Relaxed structures: GaAl2BP4

Biaxial strain was applied to GaAl2BP4 in the (001) plane. Positive strain is tensile. Indices refer to the conventional cell of the ordered crystal (Pm). The atoms and the rest of the lattice relaxed, so that the only stress is the imposed one.

GaAl2BP4 (Pm), -2% biaxial strain in the (001) plane, relaxed in PBE (VASP):
{"group": "Pm", "cell": {"a": 7.329, "b": 3.63, "c": 10.78, "beta": 90.38}, "sites": [["Al", "1a", 0.5077, 0, 0.9881], ["Al", "1a", 0.9991, 0, 0.5072], ["Al", "1b", 0.2551, 0.5, 0.7411], ["Al", "1b", 0.262, 0.5, 0.2609], ["B", "1a", 0.5168, 0, 0.5081], ["B", "1b", 0.7421, 0.5, 0.7345], ["Ga", "1a", 0.9833, 0, 0.992], ["Ga", "1b", 0.7401, 0.5, 0.2591], ["P", "1a", 0.2463, 0, 0.8721], ["P", "1a", 0.2844, 0, 0.4018], ["P", "1a", 0.7275, 0, 0.3921], ["P", "1a", 0.7401, 0, 0.8386], ["P", "1b", 0.5014, 0.5, 0.1198], ["P", "1b", 0.5246, 0.5, 0.614], ["P", "1b", 0.973, 0.5, 0.6382], ["P", "1b", 0.9966, 0.5, 0.1324]]}

GaAl2BP4 (Pm), -1% biaxial strain in the (001) plane, relaxed in PBE (VASP):
{"group": "Pm", "cell": {"a": 7.404, "b": 3.667, "c": 10.695, "beta": 90.36}, "sites": [["Al", "1a", 0.5072, 0, 0.988], ["Al", "1a", 0.9984, 0, 0.5071], ["Al", "1b", 0.2546, 0.5, 0.7408], ["Al", "1b", 0.262, 0.5, 0.2611], ["B", "1a", 0.5167, 0, 0.508], ["B", "1b", 0.7425, 0.5, 0.7345], ["Ga", "1a", 0.9843, 0, 0.9921], ["Ga", "1b", 0.74, 0.5, 0.259], ["P", "1a", 0.2465, 0, 0.8716], ["P", "1a", 0.2842, 0, 0.402], ["P", "1a", 0.727, 0, 0.3919], ["P", "1a", 0.7408, 0, 0.8392], ["P", "1b", 0.5012, 0.5, 0.1196], ["P", "1b", 0.525, 0.5, 0.6144], ["P", "1b", 0.9727, 0.5, 0.6379], ["P", "1b", 0.9968, 0.5, 0.1326]]}

GaAl2BP4 (Pm), +1% biaxial strain in the (001) plane, relaxed in PBE (VASP):
{"group": "Pm", "cell": {"a": 7.553, "b": 3.742, "c": 10.522, "beta": 90.33}, "sites": [["Al", "1a", 0.5061, 0, 0.9877], ["Al", "1a", 0.9972, 0, 0.5072], ["Al", "1b", 0.2538, 0.5, 0.7404], ["Al", "1b", 0.262, 0.5, 0.2617], ["B", "1a", 0.5167, 0, 0.5076], ["B", "1b", 0.7433, 0.5, 0.7342], ["Ga", "1a", 0.9861, 0, 0.9925], ["Ga", "1b", 0.7396, 0.5, 0.2587], ["P", "1a", 0.2469, 0, 0.8706], ["P", "1a", 0.284, 0, 0.4025], ["P", "1a", 0.7262, 0, 0.3915], ["P", "1a", 0.7421, 0, 0.8404], ["P", "1b", 0.5009, 0.5, 0.1192], ["P", "1b", 0.5258, 0.5, 0.6153], ["P", "1b", 0.9722, 0.5, 0.6373], ["P", "1b", 0.9972, 0.5, 0.1332]]}

GaAl2BP4 (Pm), +2% biaxial strain in the (001) plane, relaxed in PBE (VASP):
{"group": "Pm", "cell": {"a": 7.628, "b": 3.779, "c": 10.433, "beta": 90.31}, "sites": [["Al", "1a", 0.5056, 0, 0.9875], ["Al", "1a", 0.9966, 0, 0.5072], ["Al", "1b", 0.2535, 0.5, 0.7402], ["Al", "1b", 0.2622, 0.5, 0.2619], ["B", "1a", 0.5168, 0, 0.5075], ["B", "1b", 0.7436, 0.5, 0.734], ["Ga", "1a", 0.9868, 0, 0.9927], ["Ga", "1b", 0.7395, 0.5, 0.2586], ["P", "1a", 0.2469, 0, 0.8701], ["P", "1a", 0.284, 0, 0.4028], ["P", "1a", 0.7257, 0, 0.3913], ["P", "1a", 0.7426, 0, 0.8409], ["P", "1b", 0.5007, 0.5, 0.1189], ["P", "1b", 0.5262, 0.5, 0.6157], ["P", "1b", 0.9719, 0.5, 0.6371], ["P", "1b", 0.9974, 0.5, 0.1335]]}

GaAl2BP4 (Pm), +2% biaxial strain in the (001) plane, other dimensions held, relaxed in PBE (VASP):
{"group": "Pm", "cell": {"a": 7.628, "b": 3.779, "c": 10.609, "beta": 90.4}, "sites": [["Al", "1a", 0.5062, 0, 0.9879], ["Al", "1a", 0.9962, 0, 0.5079], ["Al", "1b", 0.2537, 0.5, 0.7411], ["Al", "1b", 0.2624, 0.5, 0.2616], ["B", "1a", 0.5164, 0, 0.5067], ["B", "1b", 0.7435, 0.5, 0.7337], ["Ga", "1a", 0.9871, 0, 0.9926], ["Ga", "1b", 0.7396, 0.5, 0.2586], ["P", "1a", 0.2475, 0, 0.8705], ["P", "1a", 0.2832, 0, 0.4021], ["P", "1a", 0.7258, 0, 0.3914], ["P", "1a", 0.7422, 0, 0.8408], ["P", "1b", 0.501, 0.5, 0.1192], ["P", "1b", 0.5257, 0.5, 0.6152], ["P", "1b", 0.9722, 0.5, 0.6374], ["P", "1b", 0.9972, 0.5, 0.1332]]}
